Relaxed structures: Ni9ZnSb2

In Ni9ZnSb2, every Sb atom was replaced by P, As, Sn or Bi. Each began in the structure of Ni9ZnSb2, and the atoms and the lattice relaxed within its symmetry.

Ni9ZnSb2 (P4/mmm), spin-polarized, relaxed in LDA (VASP):
{"group": "P4/mmm", "cell": {"a": 3.618, "c": 10.637}, "sites": [["Ni", "1a", 0, 0, 0], ["Ni", "2e", 0, 0.5, 0.5], ["Ni", "2g", 0, 0, 0.3325], ["Ni", "4i", 0, 0.5, 0.1564], ["Sb", "2h", 0.5, 0.5, 0.3235], ["Zn", "1c", 0.5, 0.5, 0]]}

Ni9ZnSb2 (P4/mmm), spin-polarized, relaxed in MS0 (VASP) (doubtful):
{"group": "P4/mmm", "cell": {"a": 3.627, "c": 10.795}, "sites": [["Ni", "1a", 0, 0, 0], ["Ni", "2e", 0, 0.5, 0.5], ["Ni", "2g", 0, 0, 0.3322], ["Ni", "4i", 0, 0.5, 0.1564], ["Sb", "2h", 0.5, 0.5, 0.3255], ["Zn", "1c", 0.5, 0.5, 0]]}

Ni9ZnSb2 (P4/mmm), spin-polarized, relaxed in HSE06 (our DFT code) (doubtful):
{"group": "P4/mmm", "cell": {"a": 3.685, "c": 10.839}, "sites": [["Ni", "1a", 0, 0, 0], ["Ni", "2e", 0, 0.5, 0.5], ["Ni", "2g", 0, 0, 0.3322], ["Ni", "4i", 0, 0.5, 0.1598], ["Sb", "2h", 0.5, 0.5, 0.3292], ["Zn", "1c", 0.5, 0.5, 0]]}

Ni9ZnSb2 (P4/mmm), spin-polarized, relaxed in vdW-DF2 (SIESTA):
{"group": "P4/mmm", "cell": {"a": 3.81, "c": 11.158}, "sites": [["Ni", "1a", 0, 0, 0], ["Ni", "2e", 0, 0.5, 0.5], ["Ni", "2g", 0, 0, 0.332], ["Ni", "4i", 0, 0.5, 0.1529], ["Sb", "2h", 0.5, 0.5, 0.3218], ["Zn", "1c", 0.5, 0.5, 0]]}

Ni9ZnP2 (P4/mmm), unstable to distortion according to a learned potential, relaxed in PBEsol (our DFT code):
{"group": "P4/mmm", "cell": {"a": 3.471, "c": 10.396}, "sites": [["Ni", "1a", 0, 0, 0], ["Ni", "2e", 0, 0.5, 0.5], ["Ni", "2g", 0, 0, 0.3396], ["Ni", "4i", 0, 0.5, 0.1756], ["P", "2h", 0.5, 0.5, 0.3268], ["Zn", "1c", 0.5, 0.5, 0]]}

Ni9ZnP2 (P4/mmm), unstable to distortion according to a learned potential, relaxed in HSE06 (our DFT code):
{"group": "P4/mmm", "cell": {"a": 3.475, "c": 10.445}, "sites": [["Ni", "1a", 0, 0, 0], ["Ni", "2e", 0, 0.5, 0.5], ["Ni", "2g", 0, 0, 0.3408], ["Ni", "4i", 0, 0.5, 0.1775], ["P", "2h", 0.5, 0.5, 0.3241], ["Zn", "1c", 0.5, 0.5, 0]]}

Ni9ZnAs2 (P4/mmm), unstable to distortion according to a learned potential, relaxed in PBEsol (our DFT code):
{"group": "P4/mmm", "cell": {"a": 3.531, "c": 10.579}, "sites": [["As", "2h", 0.5, 0.5, 0.3263], ["Ni", "1a", 0, 0, 0], ["Ni", "2e", 0, 0.5, 0.5], ["Ni", "2g", 0, 0, 0.337], ["Ni", "4i", 0, 0.5, 0.1681], ["Zn", "1c", 0.5, 0.5, 0]]}

Ni9ZnAs2 (P4/mmm), unstable to distortion according to a learned potential, relaxed in HSE06 (our DFT code):
{"group": "P4/mmm", "cell": {"a": 3.534, "c": 10.624}, "sites": [["As", "2h", 0.5, 0.5, 0.3251], ["Ni", "1a", 0, 0, 0], ["Ni", "2e", 0, 0.5, 0.5], ["Ni", "2g", 0, 0, 0.3383], ["Ni", "4i", 0, 0.5, 0.1703], ["Zn", "1c", 0.5, 0.5, 0]]}

Ni9ZnSn2 (P4/mmm), spin-polarized, relaxed in HSE06 (our DFT code) (doubtful):
{"group": "P4/mmm", "cell": {"a": 3.72, "c": 10.727}, "sites": [["Ni", "1a", 0, 0, 0], ["Ni", "2e", 0, 0.5, 0.5], ["Ni", "2g", 0, 0, 0.3296], ["Ni", "4i", 0, 0.5, 0.1559], ["Sn", "2h", 0.5, 0.5, 0.3245], ["Zn", "1c", 0.5, 0.5, 0]]}

Ni9ZnBi2 (P4/mmm), spin-polarized, relaxed in PBEsol (our DFT code):
{"group": "P4/mmm", "cell": {"a": 3.717, "c": 10.897}, "sites": [["Bi", "2h", 0.5, 0.5, 0.3205], ["Ni", "1a", 0, 0, 0], ["Ni", "2e", 0, 0.5, 0.5], ["Ni", "2g", 0, 0, 0.3325], ["Ni", "4i", 0, 0.5, 0.1493], ["Zn", "1c", 0.5, 0.5, 0]]}

Ni9ZnBi2 (P4/mmm), spin-polarized, relaxed in LDA (VASP):
{"group": "P4/mmm", "cell": {"a": 3.691, "c": 10.772}, "sites": [["Bi", "2h", 0.5, 0.5, 0.3199], ["Ni", "1a", 0, 0, 0], ["Ni", "2e", 0, 0.5, 0.5], ["Ni", "2g", 0, 0, 0.3324], ["Ni", "4i", 0, 0.5, 0.1482], ["Zn", "1c", 0.5, 0.5, 0]]}

Ni9ZnBi2 (P4/mmm), spin-polarized, relaxed in r2SCAN-L (VASP):
{"group": "P4/mmm", "cell": {"a": 3.756, "c": 11.032}, "sites": [["Bi", "2h", 0.5, 0.5, 0.3204], ["Ni", "1a", 0, 0, 0], ["Ni", "2e", 0, 0.5, 0.5], ["Ni", "2g", 0, 0, 0.3335], ["Ni", "4i", 0, 0.5, 0.1485], ["Zn", "1c", 0.5, 0.5, 0]]}

Ni9ZnBi2 (P4/mmm), spin-polarized, relaxed in MS0 (VASP) (doubtful):
{"group": "P4/mmm", "cell": {"a": 3.721, "c": 10.939}, "sites": [["Bi", "2h", 0.5, 0.5, 0.322], ["Ni", "1a", 0, 0, 0], ["Ni", "2e", 0, 0.5, 0.5], ["Ni", "2g", 0, 0, 0.3315], ["Ni", "4i", 0, 0.5, 0.1491], ["Zn", "1c", 0.5, 0.5, 0]]}

Ni9ZnBi2 (P4/mmm), spin-polarized, relaxed in HSE06 (our DFT code) (doubtful):
{"group": "P4/mmm", "cell": {"a": 3.77, "c": 10.94}, "sites": [["Bi", "2h", 0.5, 0.5, 0.3261], ["Ni", "1a", 0, 0, 0], ["Ni", "2e", 0, 0.5, 0.5], ["Ni", "2g", 0, 0, 0.33], ["Ni", "4i", 0, 0.5, 0.1524], ["Zn", "1c", 0.5, 0.5, 0]]}

Ni9ZnBi2 (P4/mmm), spin-polarized, relaxed in vdW-DF2 (SIESTA):
{"group": "P4/mmm", "cell": {"a": 3.907, "c": 11.329}, "sites": [["Bi", "2h", 0.5, 0.5, 0.3165], ["Ni", "1a", 0, 0, 0], ["Ni", "2e", 0, 0.5, 0.5], ["Ni", "2g", 0, 0, 0.3374], ["Ni", "4i", 0, 0.5, 0.1423], ["Zn", "1c", 0.5, 0.5, 0]]}

Ni9ZnBi2 (P4/mmm), held on the lattice of Ni9ZnSb2, spin-polarized, relaxed in r2SCAN (our DFT code):
{"group": "P4/mmm", "cell": {"a": 3.657, "c": 10.8}, "sites": [["Bi", "2h", 0.5, 0.5, 0.3215], ["Ni", "1a", 0, 0, 0], ["Ni", "2e", 0, 0.5, 0.5], ["Ni", "2g", 0, 0, 0.3317], ["Ni", "4i", 0, 0.5, 0.1494], ["Zn", "1c", 0.5, 0.5, 0]]}

Ni9ZnBi2 (P4/mmm), held on the lattice of Ni9ZnSb2, spin-polarized, relaxed in PBEsol (our DFT code):
{"group": "P4/mmm", "cell": {"a": 3.647, "c": 10.748}, "sites": [["Bi", "2h", 0.5, 0.5, 0.3212], ["Ni", "1a", 0, 0, 0], ["Ni", "2e", 0, 0.5, 0.5], ["Ni", "2g", 0, 0, 0.3317], ["Ni", "4i", 0, 0.5, 0.15], ["Zn", "1c", 0.5, 0.5, 0]]}

Ni9ZnBi2 (P4/mmm), held on the lattice of Ni9ZnSb2, spin-polarized, relaxed in HSE06 (our DFT code) (doubtful):
{"group": "P4/mmm", "cell": {"a": 3.685, "c": 10.842}, "sites": [["Bi", "2h", 0.5, 0.5, 0.3236], ["Ni", "1a", 0, 0, 0], ["Ni", "2e", 0, 0.5, 0.5], ["Ni", "2g", 0, 0, 0.332], ["Ni", "4i", 0, 0.5, 0.1514], ["Zn", "1c", 0.5, 0.5, 0]]}
